Relaxed structures: PdCu2Al3

In PdCu2Al3, a fraction x of the Pd atoms was replaced by Au. Every composition used one cell of 12 atoms with 2 of these sites, and the atoms and the lattice relaxed.

PdCu2Al3 (P4/mmm), relaxed in r2SCAN (VASP):
{"group": "P4/mmm", "cell": {"a": 3.021, "c": 8.78}, "sites": [["Al", "1d", 0.5, 0.5, 0.5], ["Al", "2h", 0.5, 0.5, 0.1733], ["Cu", "2g", 0, 0, 0.3401], ["Pd", "1a", 0, 0, 0]]}

PdCu2Al3 (P4/mmm), relaxed in PBEsol (VASP):
{"group": "P4/mmm", "cell": {"a": 3.033, "c": 8.697}, "sites": [["Al", "1d", 0.5, 0.5, 0.5], ["Al", "2h", 0.5, 0.5, 0.1726], ["Cu", "2g", 0, 0, 0.3397], ["Pd", "1a", 0, 0, 0]]}

PdAuCu4Al6 (I4/mmm), unstable to distortion according to a learned potential, relaxed in PBEsol (VASP):
{"group": "I4/mmm", "cell": {"a": 4.273, "c": 17.899}, "sites": [["Al", "4d", 0, 0.5, 0.25], ["Al", "8g", 0, 0.5, 0.0898], ["Au", "2a", 0, 0, 0], ["Cu", "4e", 0, 0, 0.1736], ["Cu", "4e", 0, 0, 0.3299], ["Pd", "2b", 0, 0, 0.5]]}

AuCu2Al3 (P4/mmm), relaxed in r2SCAN (VASP):
{"group": "P4/mmm", "cell": {"a": 3.203, "c": 8.289}, "sites": [["Al", "1d", 0.5, 0.5, 0.5], ["Al", "2h", 0.5, 0.5, 0.1793], ["Au", "1a", 0, 0, 0], ["Cu", "2g", 0, 0, 0.3426]]}

AuCu2Al3 (P4/mmm), relaxed in PBEsol (VASP):
{"group": "P4/mmm", "cell": {"a": 3.23, "c": 8.166}, "sites": [["Al", "1d", 0.5, 0.5, 0.5], ["Al", "2h", 0.5, 0.5, 0.178], ["Au", "1a", 0, 0, 0], ["Cu", "2g", 0, 0, 0.3421]]}
